Relaxed structures: Mn2O3

A uniaxial stress strained Mn2O3 along [001]. Positive strain is tensile. The atoms and the rest of the lattice relaxed, so that the only stress is the imposed one.

Mn2O3 (Ia-3), -0.75% uniaxial strain along [001], spin-polarized, relaxed in PBEsol (Quantum ESPRESSO):
{"group": "Ibca", "cell": {"a": 9.313, "b": 9.406, "c": 9.406}, "sites": [["Mn", "8b", 0.25, 0.25, 0.25], ["Mn", "8c", 0.0348, 0, 0.75], ["Mn", "8d", 0.25, 0.0344, 0], ["Mn", "8e", 0, 0.25, 0.0346], ["O", "16f", 0.1057, 0.122, 0.1666], ["O", "16f", 0.121, 0.1659, 0.8943], ["O", "16f", 0.1674, 0.1058, 0.6219]]}

Mn2O3 (Ia-3), +0.75% uniaxial strain along [001], spin-polarized, relaxed in PBEsol (Quantum ESPRESSO):
{"group": "Ibca", "cell": {"a": 9.358, "b": 9.366, "c": 9.454}, "sites": [["Mn", "8b", 0.25, 0.25, 0.25], ["Mn", "8c", 0.0347, 0, 0.25], ["Mn", "8d", 0.25, 0.0347, 0.5], ["Mn", "8e", 0, 0.25, 0.0345], ["O", "16f", 0.1058, 0.1216, 0.6661], ["O", "16f", 0.1215, 0.1668, 0.3946], ["O", "16f", 0.1672, 0.1055, 0.1225]]}

Mn2O3 (Ia-3), +1.5% uniaxial strain along [001], spin-polarized, relaxed in PBEsol (Quantum ESPRESSO):
{"group": "Ibca", "cell": {"a": 9.335, "b": 9.336, "c": 9.524}, "sites": [["Mn", "8b", 0.25, 0.25, 0.25], ["Mn", "8c", 0.0352, 0, 0.25], ["Mn", "8d", 0.25, 0.0347, 0.5], ["Mn", "8e", 0, 0.25, 0.0343], ["O", "16f", 0.1053, 0.1213, 0.6652], ["O", "16f", 0.1213, 0.167, 0.3948], ["O", "16f", 0.1681, 0.1053, 0.1233]]}

Mn2O3 (Ia-3), +1.5% uniaxial strain along [001], other dimensions held, spin-polarized, relaxed in PBEsol (Quantum ESPRESSO):
{"group": "Ibca", "cell": {"a": 9.384, "b": 9.384, "c": 9.524}, "sites": [["Mn", "8a", 0, 0, 0], ["Mn", "8c", 0.2152, 0, 0.75], ["Mn", "8d", 0.25, 0.2149, 0.5], ["Mn", "8e", 0, 0.25, 0.2847], ["O", "16f", 0.083, 0.1281, 0.6455], ["O", "16f", 0.1278, 0.145, 0.9161], ["O", "16f", 0.1451, 0.0823, 0.3733]]}
